Relaxed structures from a DFT study of Ga on Ti's site in Pb2ZrTiO6 (R3m)

They can include metastable forms and reference structures, such as a clean host or a free molecule. Learned potentials proposed many of the starting structures, and made any amorphous part.

A periodic cell (GaO36Pb12Ti5Zr6, charge -1), relaxed in r2SCAN:
60
Lattice="5.7339 -6.621 -4.7477 -2.867 8.2762 -4.7477 5.7339 6.621 4.7477" pbc="T T T"
O 4.166 2.534 -7.637
Pb 3.027 4.87 -7.183
Ga 2.872 1.66 -6.306
O 5.717 -1.647 -5.32
O 4.401 0.914 -5.315
O 2.847 3.35 -5.306
O 1.414 5.845 -5.264
O 4.314 5.778 -5.319
O 7.18 5.869 -5.285
Pb 5.646 3.224 -4.818
Pb 0.067 3.358 -4.799
Zr 5.666 -0.021 -3.884
Zr 8.592 4.939 -3.884
Zr 2.891 4.969 -3.883
O 7.206 -0.897 -2.882
O 4.129 -0.817 -2.852
O 5.87 1.739 -2.878
O 4.37 3.996 -2.869
O 1.367 4.116 -2.862
O 2.962 6.73 -2.872
O 8.715 6.709 -2.873
O 4.179 9.134 -2.894
O 7.089 4.128 -2.824
O 1.462 8.976 -2.842
O 7.171 8.95 -2.836
Pb 8.434 1.64 -2.472
Pb 2.752 1.718 -2.462
Pb -0.06 6.646 -2.43
Pb 5.827 6.733 -2.427
Ti 2.901 -1.653 -1.499
Ti 8.64 -1.65 -1.507
Ti -0.038 3.312 -1.502
Ti 5.71 3.338 -1.5
Ti 2.865 8.272 -1.508
O 2.723 -0.001 -0.556
O 8.479 0.01 -0.57
O 4.328 2.422 -0.562
O 1.45 2.539 -0.567
O 7.175 2.51 -0.559
O 4.347 7.503 -0.58
O 2.832 9.93 -0.566
O 4.313 12.366 -0.564
O 10.075 2.443 -0.54
O 5.699 4.942 -0.537
O 7.217 7.327 -0.534
O 1.518 7.384 -0.528
Pb 8.481 5.076 -0.075
Pb 0.079 -0.018 -0.045
Pb 5.827 -0.004 -0.043
Pb 2.785 5.003 -0.05
Zr 2.913 1.659 0.854
Zr 8.646 1.682 0.859
Zr 5.697 6.647 0.862
O 2.82 3.405 1.888
O 8.557 3.403 1.904
O 7.161 5.675 1.882
O 4.152 5.791 1.875
O 5.846 8.381 1.886
O 4.393 10.675 1.871
Pb 5.896 3.327 2.287

A periodic cell (GaO36Pb12Ti5Zr6, charge +1), relaxed in r2SCAN:
60
Lattice="5.7339 -6.621 -4.7477 -2.867 8.2762 -4.7477 5.7339 6.621 4.7477" pbc="T T T"
O 2.985 0.171 -7.663
O 4.054 2.647 -7.735
Ga 2.829 1.842 -6.562
O 5.69 -1.658 -5.282
O 4.369 0.953 -5.256
O 2.763 3.385 -5.342
O 4.238 5.794 -5.298
O 7.053 5.774 -5.203
O 1.34 5.917 -5.184
O 2.894 0.716 -5.012
Pb 5.795 3.342 -4.8
Zr 2.831 4.883 -3.938
Zr 8.597 5.029 -3.874
Zr 5.747 -0.021 -3.8
O 0.216 1.755 -2.984
O 7.133 4.052 -2.862
O 3.004 6.724 -2.862
O 4.066 9.22 -2.897
O 7.206 -0.944 -2.843
O 4.17 -0.808 -2.804
O 5.806 1.747 -2.787
O 4.412 4.137 -2.843
O 1.291 4.248 -2.803
O 1.396 8.948 -2.801
Pb 2.698 1.492 -2.585
Pb 5.498 6.523 -2.615
O 6.931 8.885 -2.607
Pb 5.933 -3.322 -2.533
Pb 8.458 1.833 -2.465
Pb 0.071 6.527 -2.512
Ti 2.913 -1.685 -1.542
Ti 8.59 -1.664 -1.46
Ti -0.027 3.317 -1.508
Ti 5.693 3.313 -1.495
Ti 2.835 8.27 -1.507
O 2.655 0.023 -0.557
O 1.453 2.631 -0.552
O 5.85 5.082 -0.601
O 4.425 7.57 -0.597
O 2.814 9.927 -0.562
O 4.224 12.441 -0.608
O 8.402 -0.035 -0.473
O 10.08 2.383 -0.541
O 7.191 2.563 -0.547
O 1.429 7.413 -0.537
O 4.359 2.573 -0.429
Pb 0.195 -0.106 -0.225
Pb 5.825 -0.063 -0.072
Pb 2.655 4.798 -0.131
Pb 8.487 4.866 -0.085
Pb 5.675 9.931 -0.108
Zr 2.915 1.641 0.843
Zr 8.634 1.605 0.875
Zr 5.528 6.531 0.918
O 7.218 5.836 1.798
O 2.765 3.389 1.911
O 8.529 3.398 1.93
O 4.33 10.635 1.891
O 4.164 5.768 2.022
Pb 5.878 3.175 2.245

A periodic cell (GaO36Pb12Ti5Zr6, charge +3), relaxed in r2SCAN:
60
Lattice="5.7339 -6.621 -4.7477 -2.867 8.2762 -4.7477 5.7339 6.621 4.7477" pbc="T T T"
O 3.155 0.103 -7.729
O 4.075 2.633 -7.473
Ga 2.984 1.414 -6.35
O 1.644 3.144 -6.021
O 5.679 -1.696 -5.3
O 4.477 0.951 -5.274
O 1.644 5.962 -5.298
O 7.364 5.996 -5.342
O 4.459 5.577 -5.241
Pb 5.718 3.268 -4.864
Pb 2.963 -1.617 -4.821
Zr 5.782 0.037 -3.861
Zr 8.517 4.94 -3.884
Zr 2.943 5.188 -3.812
O 1.31 4.07 -3.157
O 3.125 -3.2 -2.899
O 4.209 3.837 -2.924
O 4.078 9.273 -2.887
O 7.183 -0.982 -2.75
O 4.176 -0.75 -2.8
O 5.915 1.749 -2.793
O 6.947 4.292 -2.825
O 1.401 8.852 -2.813
Pb 5.721 -3.179 -2.569
Pb 8.667 1.502 -2.563
O 3.151 6.677 -2.596
Pb 2.901 1.774 -2.49
Pb -0.003 6.63 -2.483
O 7.049 9.024 -2.524
Pb 5.77 6.705 -2.399
Ti 2.978 -1.694 -1.49
Ti 8.622 -1.663 -1.466
Ti 5.719 3.351 -1.533
Ti 2.82 8.377 -1.516
Ti -0.016 3.253 -1.439
O 1.508 2.529 -0.563
O 5.431 5.02 -0.591
O 8.541 -0.008 -0.473
O 4.364 2.295 -0.535
O 10.164 2.349 -0.49
O 7.161 2.674 -0.49
O 7.38 7.13 -0.525
O 4.604 8.024 -0.509
O 2.613 9.969 -0.538
O 4.635 11.878 -0.523
O 2.636 -0.176 -0.394
O 1.667 7.363 -0.401
Pb 0.123 -0.007 -0.221
Pb 5.676 0.215 -0.198
Pb 2.895 4.967 -0.042
Pb 5.57 9.932 0.133
Zr 8.494 1.737 0.791
Zr 2.802 1.658 0.946
Zr 5.86 6.587 0.876
O 4.126 5.95 1.828
O 3.054 3.41 1.917
O 5.874 8.355 1.901
O 4.296 10.521 1.882
O 7.126 5.537 2.039
Pb 5.745 3.341 2.237

A periodic cell (GaO36Pb12Ti5Zr6, charge +2, atomic moments summing to 0.9 μB), relaxed in r2SCAN:
60
Lattice="5.7339 -6.621 -4.7477 -2.867 8.2762 -4.7477 5.7339 6.621 4.7477" pbc="T T T"
O 4.005 2.63 -7.769
Ga 2.788 1.848 -6.606
O 4.366 0.908 -5.295
O 2.688 3.28 -5.258
O 4.19 5.822 -5.253
O 5.749 -1.687 -5.21
O 7.019 5.708 -5.236
O 1.324 5.853 -5.206
O 2.977 0.619 -5.056
Pb 6.037 3.311 -5.028
Pb 0.084 3.342 -4.922
Zr 2.893 4.841 -3.924
Zr 8.645 5.027 -3.873
Zr 5.786 -0.022 -3.8
O 0.205 1.766 -3.019
O 7.084 4.055 -2.924
O 2.771 6.739 -2.855
O 8.467 6.808 -2.937
O 4.014 9.205 -2.912
O 4.178 -0.845 -2.815
O 1.265 4.272 -2.808
O 7.167 -0.911 -2.738
O 5.744 1.73 -2.697
O 4.339 4.19 -2.666
Pb 5.753 6.455 -2.69
O 1.311 9.051 -2.689
Pb 5.924 -3.26 -2.56
Pb 2.669 1.481 -2.575
Pb 0.286 6.581 -2.571
Pb 8.527 1.904 -2.479
O 6.82 8.912 -2.478
Ti 5.669 3.276 -1.571
Ti 2.926 -1.669 -1.533
Ti 8.596 -1.668 -1.489
Ti -0.039 3.357 -1.494
Ti 2.916 8.247 -1.544
O 1.498 2.619 -0.61
O 7.271 2.639 -0.555
O 6.015 5.169 -0.607
O 4.396 7.542 -0.617
O 4.218 12.486 -0.573
O 2.712 0.03 -0.55
O 10.133 2.337 -0.484
O 1.401 7.469 -0.493
O 2.779 9.934 -0.545
O 8.425 -0.063 -0.417
Pb 0.192 -0.105 -0.282
O 4.395 2.66 -0.339
Pb 5.875 -0.149 -0.161
Pb 2.706 4.741 -0.224
Pb 8.357 4.82 -0.015
Zr 2.901 1.648 0.832
Zr 8.631 1.59 0.859
Zr 5.501 6.558 0.903
O 7.224 5.882 1.811
O 2.675 3.403 1.918
O 8.471 3.412 1.91
O 4.157 5.752 2.022
O 4.254 10.634 2.015
Pb 5.833 3.151 2.226

A periodic cell (GaO36Pb12Ti5Zr6, charge +3), relaxed in r2SCAN:
60
Lattice="5.7339 -6.621 -4.7477 -2.867 8.2762 -4.7477 5.7339 6.621 4.7477" pbc="T T T"
O 4.262 2.119 -7.651
Ga 2.995 1.762 -6.105
O 4.263 0.534 -5.417
O 7.162 5.652 -5.363
O 3.109 3.417 -5.28
O 5.868 -1.712 -5.184
O 1.454 5.892 -5.221
O 4.344 5.989 -5.182
Pb 3.032 -1.577 -4.958
O 1.535 1.036 -5.033
Pb 5.677 3.521 -4.845
Zr 5.739 0.068 -3.882
Zr 2.737 4.929 -3.937
O 7.2 7.193 -3.061
O 4.221 -0.943 -2.883
O 4.539 4.417 -2.885
O 4.501 8.65 -2.934
O 7.203 -0.86 -2.803
O 5.532 1.826 -2.832
O 1.389 3.963 -2.816
O 7.186 4.035 -2.827
O 7.299 8.636 -2.803
O 1.659 9.129 -2.84
O -1.386 4.408 -2.669
O 2.883 6.648 -2.738
Pb 5.926 -3.058 -2.558
Pb -0.073 6.543 -2.557
Pb 8.782 1.631 -2.512
Pb 2.962 1.644 -2.431
Pb 5.186 6.499 -2.435
Ti 2.891 -1.693 -1.506
Ti 8.666 -1.59 -1.486
Ti 0.037 3.344 -1.463
Ti 5.813 3.299 -1.498
Ti 2.758 8.267 -1.517
O 8.752 0.071 -0.666
O 5.816 5.072 -0.661
O 2.909 0.05 -0.613
O 4.351 7.4 -0.585
O 1.349 2.356 -0.508
O 10.005 2.573 -0.474
O 4.257 2.651 -0.527
O 1.454 7.557 -0.469
O 3.139 9.881 -0.514
O 7.078 2.433 -0.399
Pb 0.239 0.042 -0.314
O 4.289 12.639 -0.335
Pb 5.782 9.708 -0.172
Pb 5.846 -0.07 -0.134
Pb 2.869 4.899 -0.047
Zr 2.886 11.423 0.718
Zr 8.615 1.694 0.825
Zr 5.861 6.64 0.824
Zr 2.889 1.599 0.898
O 4.271 5.588 1.828
O 2.675 3.327 1.922
O 5.47 8.374 1.907
O 7.186 5.644 1.979
O 8.559 3.22 2.131
Pb 5.734 3.518 2.132

A periodic cell (GaO36Pb12Ti5Zr6, charge +2, atomic moments summing to 0.9 μB), relaxed in r2SCAN:
60
Lattice="5.7339 -6.621 -4.7477 -2.867 8.2762 -4.7477 5.7339 6.621 4.7477" pbc="T T T"
O 4.033 2.661 -7.764
Ga 2.806 1.856 -6.615
O 5.676 -1.65 -5.265
O 4.4 0.939 -5.294
O 2.741 3.301 -5.306
O 4.241 5.759 -5.301
O 7.053 5.748 -5.222
O 1.339 5.897 -5.19
O 3.018 0.648 -5.048
Pb 5.853 3.397 -4.832
Zr 2.841 4.85 -3.95
Zr 8.607 5.052 -3.867
Zr 5.773 -0.023 -3.777
O 0.198 1.765 -2.98
O 7.126 4.052 -2.897
O 2.973 6.715 -2.873
O 8.666 6.824 -2.935
O 4.048 9.229 -2.918
O 7.208 -0.965 -2.827
O 4.181 -0.82 -2.809
O 5.81 1.74 -2.755
O 4.41 4.135 -2.822
O 1.289 4.266 -2.798
O 1.384 8.95 -2.793
Pb 5.933 -3.301 -2.558
Pb 5.501 6.538 -2.628
O 6.877 8.892 -2.567
Pb 2.672 1.509 -2.545
Pb 8.473 1.88 -2.482
Pb 0.159 6.499 -2.534
Ti 2.924 -1.67 -1.531
Ti 8.588 -1.664 -1.464
Ti -0.047 3.331 -1.499
Ti 5.67 3.324 -1.524
Ti 2.828 8.27 -1.512
O 2.665 0.038 -0.58
O 1.474 2.641 -0.577
O 7.247 2.649 -0.556
O 5.878 5.104 -0.607
O 4.43 7.581 -0.614
O 2.812 9.929 -0.566
O 4.226 12.462 -0.619
O 8.401 -0.042 -0.465
O 10.098 2.38 -0.518
O 1.442 7.408 -0.527
O 4.375 2.58 -0.423
Pb 0.182 -0.092 -0.259
Pb 2.67 4.791 -0.151
Pb 5.811 -0.088 -0.067
Pb 5.671 9.92 -0.121
Pb 8.4 4.823 -0.01
Zr 2.91 1.645 0.848
Zr 8.62 1.589 0.864
Zr 5.5 6.553 0.908
O 7.232 5.869 1.759
O 2.765 3.386 1.906
O 8.521 3.432 1.888
O 4.315 10.649 1.913
O 4.163 5.759 2.023
Pb 5.832 3.175 2.25

A periodic cell (GaO36Pb12Ti5Zr6, charge +2, atomic moments summing to 0.9 μB), relaxed in r2SCAN:
60
Lattice="5.7339 -6.621 -4.7477 -2.867 8.2762 -4.7477 5.7339 6.621 4.7477" pbc="T T T"
O 3.073 0.104 -7.681
O 4.124 2.552 -7.54
Ga 3.012 1.408 -6.316
O 1.84 3.061 -6.201
O 5.71 -1.676 -5.292
O 4.397 5.576 -5.283
O 1.559 5.859 -5.292
O 7.273 5.918 -5.309
O 4.472 0.964 -5.244
Pb 2.937 -1.597 -4.79
Pb 5.769 3.296 -4.823
Zr 8.561 4.955 -3.861
Zr 5.783 0.049 -3.839
Zr 2.909 5.153 -3.817
O 1.351 4.058 -3.011
O 3.084 -3.227 -2.859
O 4.231 3.849 -2.946
O 4.102 9.248 -2.867
O 7.212 -0.96 -2.769
O 4.224 -0.803 -2.808
O 5.927 1.767 -2.813
O 6.957 4.285 -2.821
O 1.426 8.9 -2.823
O 3.063 6.708 -2.706
O 7.072 9.009 -2.672
Pb 5.675 -3.115 -2.583
Pb 8.745 1.507 -2.517
Pb 2.884 1.779 -2.451
Pb 0.047 6.665 -2.413
Pb 5.791 6.656 -2.399
Ti 2.904 -1.68 -1.474
Ti 8.606 -1.675 -1.455
Ti 0.001 3.293 -1.466
Ti 5.723 3.337 -1.53
Ti 2.88 8.338 -1.473
O 4.362 2.31 -0.551
O 1.503 2.524 -0.563
O 5.46 4.98 -0.581
O 2.704 -0.096 -0.463
O 8.548 -0.014 -0.47
O 10.149 2.372 -0.504
O 7.158 2.661 -0.497
O 7.343 7.152 -0.536
O 1.605 7.365 -0.463
O 4.482 7.753 -0.528
O 2.713 9.944 -0.503
O 4.46 12.155 -0.537
Pb 0.135 0.034 -0.129
Pb 5.654 0.182 -0.107
Pb 2.902 4.972 -0.027
Pb 5.603 9.964 0.04
Zr 8.484 1.747 0.783
Zr 2.825 1.668 0.944
Zr 5.826 6.608 0.86
O 3.04 3.428 1.9
O 4.154 5.908 1.87
O 5.805 8.339 1.918
O 4.322 10.6 1.927
O 7.182 5.559 1.951
Pb 5.733 3.369 2.281

A periodic cell (GaO78Pb26Ti12Zr13, charge -1), relaxed in r2SCAN:
130
Lattice="11.4679 -3.3105 4.7477 8.6009 1.6552 -9.4954 2.867 8.2762 9.4954" pbc="T T T"
O 9.925 2.495 -7.632
Ga 8.604 1.662 -6.299
O 7.17 0.76 -5.307
O 12.933 0.813 -5.302
O 15.785 0.841 -5.333
O 10.098 0.854 -5.317
O 8.586 3.356 -5.312
Pb 11.381 3.244 -4.8
Zr 11.446 0.003 -3.877
Zr 17.207 0.008 -3.879
Zr 8.606 4.956 -3.881
O 12.969 -0.894 -2.876
O 15.664 -0.857 -2.889
O 18.676 -0.925 -2.863
O 5.759 1.762 -2.87
O 11.476 1.759 -2.869
O 17.195 1.754 -2.872
O 7.078 4.104 -2.868
O 10.115 4.079 -2.87
O 12.803 4.103 -2.861
Pb 8.582 1.668 -2.445
Pb 14.358 1.664 -2.44
Pb 11.472 6.611 -2.438
Ti 14.329 -1.65 -1.51
Ti 5.73 3.321 -1.503
Ti 11.475 3.308 -1.503
Ti 17.213 3.317 -1.508
O 2.839 0.004 -0.574
O 8.586 0.003 -0.578
O 14.318 0.007 -0.585
O 4.304 2.472 -0.576
O 7.175 2.495 -0.579
O 10.035 2.473 -0.579
O 12.904 2.492 -0.567
O 15.763 2.484 -0.585
O 18.623 2.514 -0.553
O 11.456 4.973 -0.575
O 17.188 4.979 -0.583
O 12.898 7.437 -0.59
O 10.035 7.46 -0.57
Pb 5.749 -0.009 -0.029
Pb 11.477 0.008 -0.031
Pb 17.267 -0.003 -0.044
Pb 14.341 4.949 -0.038
Pb 8.603 4.962 -0.028
Zr 14.349 1.649 0.868
Zr 2.877 1.662 0.868
Zr 8.604 1.656 0.869
Zr 11.469 6.619 0.871
Zr 17.188 6.623 0.875
O 11.488 -1.551 1.871
O 4.372 0.76 1.878
O 7.075 0.792 1.861
O 10.121 0.773 1.871
O 12.819 0.784 1.864
O 15.856 0.767 1.872
O 2.856 3.416 1.871
O 8.616 3.408 1.864
O 14.346 3.403 1.867
O 20.079 3.418 1.871
O 7.239 5.712 1.872
O 12.989 5.731 1.865
O 15.686 5.726 1.87
O 18.715 5.741 1.863
O 9.946 5.76 1.878
O 11.523 8.369 1.871
Pb 8.568 -1.661 2.308
Pb 14.324 -1.646 2.31
Pb 5.753 3.327 2.312
Pb 11.466 3.307 2.316
Pb 17.202 3.317 2.31
Pb 14.257 8.299 2.334
Pb 8.677 8.356 2.332
Ti 5.726 0.002 3.248
Ti 11.466 0.002 3.247
Ti 8.598 4.975 3.249
Ti 14.334 4.964 3.244
Ti 20.068 4.966 3.241
O 10.048 -0.838 4.183
O 12.914 -0.815 4.161
O 5.73 1.661 4.164
O 11.462 1.66 4.168
O 17.193 1.66 4.173
O 7.167 4.122 4.167
O 10.038 4.132 4.162
O 12.907 4.115 4.164
O 15.768 4.133 4.174
O 18.632 4.128 4.164
O 4.316 4.165 4.158
O 8.579 6.598 4.201
O 14.338 6.616 4.171
O 20.048 6.629 4.162
Pb 8.597 1.673 4.716
Pb 14.326 1.68 4.715
Pb 5.739 6.622 4.717
Pb 17.185 6.643 4.714
Pb 11.426 6.718 4.698
Zr 5.709 3.299 5.618
Zr 11.464 3.328 5.626
Zr 17.213 3.322 5.628
Zr 8.603 8.298 5.615
O 7.233 2.423 6.609
O 15.682 2.441 6.61
O 9.924 2.463 6.613
O 12.995 2.459 6.614
O 5.739 5.067 6.609
O 11.458 5.068 6.631
O 17.188 5.071 6.619
O 4.377 7.396 6.618
O 7.064 7.42 6.62
O 10.101 7.386 6.63
O 12.797 7.41 6.623
Pb 8.607 4.976 7.05
Pb 11.512 -0.076 7.077
Pb 14.338 4.975 7.056
Ti 14.338 1.666 7.988
Ti 5.734 6.624 7.985
Ti 11.462 6.619 7.99
O 12.899 0.851 8.919
O 14.334 3.322 8.917
O 7.17 5.808 8.918
O 10.028 5.79 8.922
O 12.907 5.803 8.919
O 15.769 5.797 8.925
O 18.64 5.808 8.915
Pb 11.464 3.302 9.465
Pb 2.887 8.271 9.472
Zr 14.332 4.969 10.371
O 12.811 4.097 11.366
O 8.644 6.722 11.365

A periodic cell (GaO78Pb26Ti12Zr13, charge +1), relaxed in r2SCAN:
130
Lattice="11.4679 -3.3105 4.7477 8.6009 1.6552 -9.4954 2.867 8.2762 9.4954" pbc="T T T"
O 9.854 2.641 -7.739
Ga 8.6 1.861 -6.576
O 8.574 3.439 -5.388
O 12.859 0.842 -5.299
O 15.772 0.887 -5.324
O 10.091 0.928 -5.221
O 8.605 0.759 -4.998
Pb 11.472 3.253 -4.749
Zr 17.224 -0.007 -3.862
Zr 8.614 4.912 -3.899
Zr 11.539 -0.05 -3.799
O 5.99 1.747 -3.003
O 15.585 -0.74 -2.917
O 17.244 1.782 -2.871
O 10.123 4.068 -2.854
O 12.805 4.142 -2.881
O 7.043 4.221 -2.855
O 12.961 -1.022 -2.812
O 11.565 1.738 -2.819
O 18.463 -1.003 -2.676
Pb 8.511 1.559 -2.512
Pb 11.425 6.506 -2.452
Pb 14.411 1.679 -2.442
Ti 14.37 -1.635 -1.494
Ti 5.748 3.3 -1.52
Ti 11.481 3.281 -1.474
Ti 17.227 3.302 -1.503
O 2.697 0.017 -0.575
O 8.563 -0.001 -0.563
O 14.324 0.003 -0.563
O 4.357 2.382 -0.627
O 7.184 2.52 -0.563
O 15.811 2.454 -0.564
O 12.976 2.562 -0.558
O 11.464 4.99 -0.581
O 17.15 5.003 -0.587
O 10.026 7.471 -0.555
O 12.865 7.471 -0.576
O 10.127 2.476 -0.46
O 18.675 2.625 -0.542
Pb 17.181 0.014 -0.077
Pb 8.651 4.955 -0.053
Pb 5.774 -0.015 -0.037
Pb 11.438 0.047 -0.022
Pb 14.316 4.933 -0.041
Zr 2.913 1.673 0.834
Zr 8.596 1.672 0.868
Zr 14.346 1.663 0.889
Zr 11.472 6.654 0.895
O 20.146 3.42 1.848
O 11.579 8.445 1.819
O 11.577 -1.543 1.877
O 10.066 0.703 1.893
O 15.827 0.686 1.865
O 4.361 0.759 1.873
O 7.048 0.81 1.863
O 12.767 0.875 1.856
O 2.933 3.442 1.851
O 8.593 3.411 1.91
O 14.417 3.425 1.885
O 9.974 5.713 1.857
O 12.982 5.729 1.869
O 18.687 5.686 1.86
O 7.296 5.784 1.865
O 15.647 5.842 1.895
Pb 8.417 8.197 2.152
Pb 8.568 -1.626 2.321
Pb 14.215 -1.642 2.276
Pb 5.777 3.29 2.306
Pb 17.294 3.258 2.269
Pb 11.479 3.354 2.289
Pb 14.411 8.121 2.268
Ti 5.713 0.008 3.248
Ti 8.617 4.98 3.246
Ti 20.083 4.964 3.229
Ti 11.45 0.021 3.257
Ti 14.368 4.955 3.26
O 12.974 -0.708 4.127
O 18.656 4.075 4.139
O 8.735 6.727 4.132
O 10.071 -0.88 4.206
O 17.141 1.631 4.182
O 5.71 1.69 4.158
O 11.412 1.665 4.191
O 12.929 4.101 4.171
O 4.354 4.229 4.176
O 7.197 4.184 4.189
O 10.047 4.172 4.185
O 15.796 4.194 4.209
O 14.301 6.635 4.181
O 19.938 6.613 4.199
Pb 8.602 1.66 4.708
Pb 14.327 1.67 4.686
Pb 5.514 6.567 4.652
Pb 11.468 6.558 4.679
Pb 17.288 6.6 4.674
Zr 5.733 3.323 5.628
Zr 11.477 3.319 5.621
Zr 17.198 3.284 5.59
Zr 8.476 8.185 5.667
O 7.235 2.429 6.622
O 12.996 2.439 6.621
O 9.91 2.528 6.625
O 15.691 2.504 6.639
O 5.743 5.087 6.637
O 17.42 5.057 6.605
O 4.348 7.391 6.61
O 10.129 7.43 6.581
O 12.808 7.422 6.61
O 11.476 5.056 6.657
O 7.039 7.476 6.703
Pb 11.559 0.043 7.051
Pb 8.641 4.863 7.053
Pb 14.326 4.985 7.056
Ti 14.351 1.66 7.974
Ti 5.72 6.584 7.993
Ti 11.463 6.628 7.978
O 12.938 0.865 8.922
O 14.376 3.333 8.929
O 15.892 5.715 8.938
O 10.026 5.813 8.919
O 12.953 5.857 8.905
O 18.849 5.917 8.871
O 7.133 5.843 8.97
Pb 3.04 8.158 9.273
Pb 11.45 3.24 9.458
Zr 8.608 4.96 10.359
Zr 14.297 4.979 10.371
O 12.783 4.179 11.409
O 8.619 6.716 11.393

A periodic cell (GaO78Pb26Ti12Zr13, charge +3), relaxed in r2SCAN:
130
Lattice="11.4679 -3.3105 4.7477 8.6009 1.6552 -9.4954 2.867 8.2762 9.4954" pbc="T T T"
O 9.804 2.619 -7.454
Ga 8.716 1.378 -6.367
O 7.369 0.528 -5.259
O 13.061 0.652 -5.28
O 10.165 0.942 -5.235
Pb 11.513 3.344 -4.823
Zr 17.144 0.089 -3.954
Zr 11.454 0.036 -3.867
O 7.007 4.094 -3.204
O 17.439 1.823 -2.964
O 9.965 3.863 -2.964
O 12.925 -1.059 -2.855
O 15.575 -0.617 -2.901
O 12.716 4.241 -2.882
O 5.892 1.741 -2.838
O 11.713 1.732 -2.812
O 18.539 -0.881 -2.497
Pb 14.338 1.659 -2.499
Pb 8.617 1.783 -2.503
Pb 11.57 6.659 -2.466
Ti 14.276 -1.586 -1.535
Ti 11.494 3.311 -1.509
Ti 17.301 3.298 -1.51
Ti 5.704 3.267 -1.44
O 18.774 -0.112 -1.261
O 14.109 0.046 -0.57
O 10.144 2.366 -0.558
O 7.283 2.649 -0.606
O 18.843 2.654 -0.636
O 11.322 4.961 -0.596
O 13.007 7.326 -0.565
O 10.19 7.583 -0.601
O 16.049 -1.941 -0.526
O 2.722 -0.016 -0.506
O 8.462 -0.031 -0.519
O 16.096 2.006 -0.529
O 4.406 2.384 -0.486
O 13.042 2.694 -0.547
O 17.083 4.869 -0.474
Pb 11.444 -0.003 -0.064
Pb 8.553 5.003 -0.052
Pb 14.382 5.045 -0.064
Pb 5.733 0.005 -0.032
Pb 16.984 -0.015 0.112
Zr 8.605 1.678 0.868
Zr 14.264 1.687 0.868
Zr 20.112 1.852 0.876
Zr 11.473 6.554 0.853
Zr 17.26 6.618 0.903
Zr 2.785 1.617 0.962
O 11.589 8.369 1.754
O 11.639 -1.544 1.884
O 10.016 0.637 1.893
O 15.746 0.556 1.854
O 4.28 0.655 1.946
O 6.991 0.931 1.852
O 12.733 0.964 1.911
O 3.019 3.403 1.881
O 8.768 3.409 1.917
O 14.619 3.406 1.861
O 7.16 5.571 1.865
O 12.934 5.586 1.884
O 9.863 5.9 1.889
O 15.642 5.907 1.91
O 20.214 3.413 1.974
O 18.694 5.684 1.98
Pb 8.717 -1.592 2.234
Pb 14.328 -1.72 2.307
Pb 11.42 3.312 2.301
Pb 5.712 3.359 2.29
Pb 17.152 3.381 2.3
Pb 14.5 8.232 2.303
Pb 8.629 8.282 2.29
Ti 5.747 0.04 3.231
Ti 8.584 4.981 3.246
Ti 11.493 -0.009 3.267
Ti 14.342 4.97 3.256
Ti 20.101 5.009 3.314
O 7.284 -0.707 4.133
O 17.142 1.665 4.109
O 8.341 6.687 4.148
O 10.144 -0.962 4.187
O 12.974 -0.701 4.22
O 5.641 1.632 4.23
O 11.282 1.646 4.215
O 13.008 3.989 4.179
O 7.23 4.068 4.224
O 4.364 4.226 4.188
O 10.085 4.306 4.21
O 15.877 4.267 4.203
O 14.252 6.589 4.218
O 18.777 4.061 4.279
O 20.103 6.596 4.352
Pb 14.365 1.639 4.713
Pb 8.66 1.711 4.654
Pb 5.787 6.564 4.679
Pb 11.51 6.675 4.675
Pb 17.187 6.674 4.68
Zr 11.493 3.354 5.611
Zr 17.218 3.368 5.649
Zr 8.69 8.271 5.617
Zr 5.772 3.283 5.66
O 12.904 2.29 6.63
O 15.635 2.535 6.631
O 9.883 2.618 6.644
O 5.86 5.073 6.63
O 7.013 7.555 6.601
O 11.698 5.037 6.677
O 10.04 7.196 6.654
O 4.295 7.306 6.722
O 12.773 7.511 6.669
O 7.154 2.295 6.755
O 17.481 5.049 6.757
Pb 11.493 0.143 6.885
Pb 14.264 4.98 7.023
Pb 8.651 4.954 7.054
Ti 14.364 1.642 8
Ti 5.796 6.611 7.984
Ti 11.49 6.666 7.994
O 12.989 0.586 8.909
O 14.207 3.284 8.945
O 10.148 5.614 8.944
O 7.26 5.883 8.926
O 15.943 5.695 8.999
O 12.99 5.901 8.951
Pb 2.972 8.116 9.247
Pb 11.515 3.489 9.418
Zr 14.384 4.967 10.366
O 12.779 4.26 11.399
O 8.712 6.739 11.352
